Relaxed structures: PbBi6Te10

Biaxial strain was applied to PbBi6Te10 in the (0001) plane. Positive strain is tensile. The atoms and the rest of the lattice relaxed, so that the only stress is the imposed one.

PbBi6Te10 (R-3m), relaxed in PBE+D3(BJ) (Quantum ESPRESSO):
{"group": "R-3m", "cell": {"a": 4.403, "c": 101.749}, "sites": [["Bi", "6c", 0, 0, 0.2355], ["Bi", "6c", 0, 0, 0.2944], ["Bi", "6c", 0, 0, 0.4706], ["Pb", "3a", 0, 0, 0], ["Te", "6c", 0, 0, 0.0558], ["Te", "6c", 0, 0, 0.1175], ["Te", "6c", 0, 0, 0.1791], ["Te", "6c", 0, 0, 0.3525], ["Te", "6c", 0, 0, 0.4142]]}

PbBi6Te10 (R-3m), -0.75% biaxial strain in the (0001) plane, relaxed in PBE+D3(BJ) (Quantum ESPRESSO):
{"group": "R-3m", "cell": {"a": 4.369, "c": 102.599}, "sites": [["Bi", "6c", 0, 0, 0.2355], ["Bi", "6c", 0, 0, 0.2944], ["Bi", "6c", 0, 0, 0.4705], ["Pb", "3a", 0, 0, 0], ["Te", "6c", 0, 0, 0.0558], ["Te", "6c", 0, 0, 0.1175], ["Te", "6c", 0, 0, 0.1791], ["Te", "6c", 0, 0, 0.3525], ["Te", "6c", 0, 0, 0.4142]]}

PbBi6Te10 (R-3m), -1.5% biaxial strain in the (0001) plane, relaxed in PBE+D3(BJ) (Quantum ESPRESSO):
{"group": "R-3m", "cell": {"a": 4.336, "c": 103.486}, "sites": [["Bi", "6c", 0, 0, 0.2355], ["Bi", "6c", 0, 0, 0.2945], ["Bi", "6c", 0, 0, 0.4705], ["Pb", "3a", 0, 0, 0], ["Te", "6c", 0, 0, 0.0557], ["Te", "6c", 0, 0, 0.1175], ["Te", "6c", 0, 0, 0.1792], ["Te", "6c", 0, 0, 0.3524], ["Te", "6c", 0, 0, 0.4142]]}

PbBi6Te10 (R-3m), -2.25% biaxial strain in the (0001) plane, relaxed in PBE+D3(BJ) (Quantum ESPRESSO):
{"group": "R-3m", "cell": {"a": 4.303, "c": 104.311}, "sites": [["Bi", "6c", 0, 0, 0.2355], ["Bi", "6c", 0, 0, 0.2945], ["Bi", "6c", 0, 0, 0.4705], ["Pb", "3a", 0, 0, 0], ["Te", "6c", 0, 0, 0.0557], ["Te", "6c", 0, 0, 0.1175], ["Te", "6c", 0, 0, 0.1792], ["Te", "6c", 0, 0, 0.3524], ["Te", "6c", 0, 0, 0.4142]]}

PbBi6Te10 (R-3m), -2.25% biaxial strain in the (0001) plane, other dimensions held, relaxed in PBE+D3(BJ) (Quantum ESPRESSO):
{"group": "R-3m", "cell": {"a": 4.303, "c": 101.711}, "sites": [["Bi", "6c", 0, 0, 0.2356], ["Bi", "6c", 0, 0, 0.2942], ["Bi", "6c", 0, 0, 0.4707], ["Pb", "3a", 0, 0, 0], ["Te", "6c", 0, 0, 0.0563], ["Te", "6c", 0, 0, 0.1175], ["Te", "6c", 0, 0, 0.1787], ["Te", "6c", 0, 0, 0.3526], ["Te", "6c", 0, 0, 0.4138]]}
